Relaxed structures: Fe3Al

One point defect at a time was put into Fe3Al: Al vacancy; Fe-on-Al antisite; Al-on-Fe antisite (next to 4 Al and 4 Fe). The perfect cell has 32 atoms. Its lattice was held, and the atoms relaxed.

A neutral Al vacancy in Fe3Al (Fm-3m), 32-atom cell, spin-polarized, relaxed in PBEsol (GPAW):
{"group": "Fm-3m", "cell": {"a": 11.371}, "sites": [["Al", "4b", 0, 0, 0.5], ["Al", "24d", 0, 0.25, 0.25], ["Fe", "8c", 0.25, 0.25, 0.25], ["Fe", "24e", 0, 0, 0.2578], ["Fe", "32f", 0.1147, 0.1147, 0.1147], ["Fe", "32f", 0.1265, 0.1265, 0.3735]]}

A neutral Fe-on-Al antisite in Fe3Al (Fm-3m), 32-atom cell, spin-polarized, relaxed in PBEsol (GPAW):
{"group": "Fm-3m", "cell": {"a": 11.371}, "sites": [["Al", "4b", 0, 0, 0.5], ["Al", "24d", 0, 0.25, 0.25], ["Fe", "4a", 0, 0, 0], ["Fe", "8c", 0.25, 0.25, 0.25], ["Fe", "24e", 0, 0, 0.2515], ["Fe", "32f", 0.1222, 0.1222, 0.1222], ["Fe", "32f", 0.125, 0.125, 0.375]]}

A neutral Al-on-Fe antisite (next to 4 Al and 4 Fe) in Fe3Al (Fm-3m), 32-atom cell, spin-polarized, relaxed in PBEsol (GPAW):
{"group": "F-43m", "cell": {"a": 11.371}, "sites": [["Al", "4a", 0, 0, 0], ["Al", "16e", 0.1242, 0.1242, 0.6242], ["Al", "16e", 0.1297, 0.1297, 0.1297], ["Fe", "4b", 0, 0, 0.5], ["Fe", "4c", 0.25, 0.25, 0.25], ["Fe", "4d", 0.25, 0.25, 0.75], ["Fe", "16e", 0.1247, 0.1247, 0.3753], ["Fe", "16e", 0.1271, 0.1271, 0.8729], ["Fe", "24f", 0, 0, 0.248], ["Fe", "24g", 0.0002, 0.25, 0.75]]}
